ZrTa3CrN5 (R3m)

This crystal was built from ZrNb3CrN5 (R3m; itself made from NbN by substitution) by replacing Nb by Ta.

How was it computed?
r2SCAN: meta-GGA DFT (VASP), gave the structure
PBEsol: plane-wave DFT (VASP), relaxed for itself
MACE-MPA-0: machine-learned potential, relaxed for itself

Computing times, on virtual CPUs of a shared AMD EPYC server
Method | k-points | One run
r2SCAN (VASP) | 11×11×11 | not given
PBEsol (VASP) | 11×11×11 | not given
MACE-MPA-0 | n/a | 1.2 s on 1 CPU
PBEsol+DMFT (w2dynamics) | 12×12×12 | 13 min on 8 CPUs
One run is the wall time to compute the 10-atom cell from scratch, at fixed geometry with those k-points, plus any analysis of its bands, orbitals and charges, which differs between methods. DMFT's k-points and times are for primitive cells, which can have fewer atoms, and one run covers its bands and all the iterations of its loop.

A machine-learned potential finds that this structure, once disturbed, distorts and gains at least 19 meV per atom. r2SCAN tends to overstate a metal's moments. The density of states is a broadened average over interpolated bands, and can be 20% or more from the value at the Fermi level itself. The spins were started parallel, and another order may lie lower.

Where are the atoms?
data_ZrTa3CrN5
_symmetry_space_group_name_H-M 'R3m'
_symmetry_Int_Tables_number 160
_cell_length_a 3.116
_cell_length_b 3.116
_cell_length_c 37.959
_cell_angle_alpha 90
_cell_angle_beta 90
_cell_angle_gamma 120
loop_
_atom_site_label
_atom_site_fract_x
_atom_site_fract_y
_atom_site_fract_z
N1 0 0 0.0027
N2 0 0 0.4018
N3 0 0 0.7966
N4 0 0 0.1956
N5 0 0 0.6031
Cr1 0 0 0.0997
Zr1 0 0 0.8986
Ta1 0 0 0.7011
Ta2 0 0 0.4978
Ta3 0 0 0.303

What does the calculation predict?
Property | Method and value
Formation energy (eV/atom) | r2SCAN gives −1.144, PBEsol gives −1.157, MACE-MPA-0 gives −1.006
Spin moment per atom (μB) | r2SCAN gives 0.26, PBEsol gives 0.19
Volume per atom (Å³) | r2SCAN gives 10.64, PBEsol gives 10.32, MACE-MPA-0 gives 10.67
Density of states at E_F (states/eV per atom) | r2SCAN gives 0.39, PBEsol gives 0.41

It has no band gap in r2SCAN, and the states at the Fermi level are mainly Ta d and Cr d. In Quantum ESPRESSO, PBEsol converged to another spin state. Dynamical mean-field theory (PBEsol+DMFT in w2dynamics; U = 5.7 eV and J = 0.7 eV on Cr d; a static U of 6 eV on N p) describes the paramagnet at 600 K. Such results depend on U and J, and some true Mott insulators stay metals. The paramagnet is a bad metal, in which d electrons of Cr scatter too strongly to form quasiparticles, so it has no mass enhancement. It has unscreened d moments of up to 2.4 μB.

What is known of its stability?
At 0 K, MACE-MPA-0 finds a vibration that is very soft or unstable.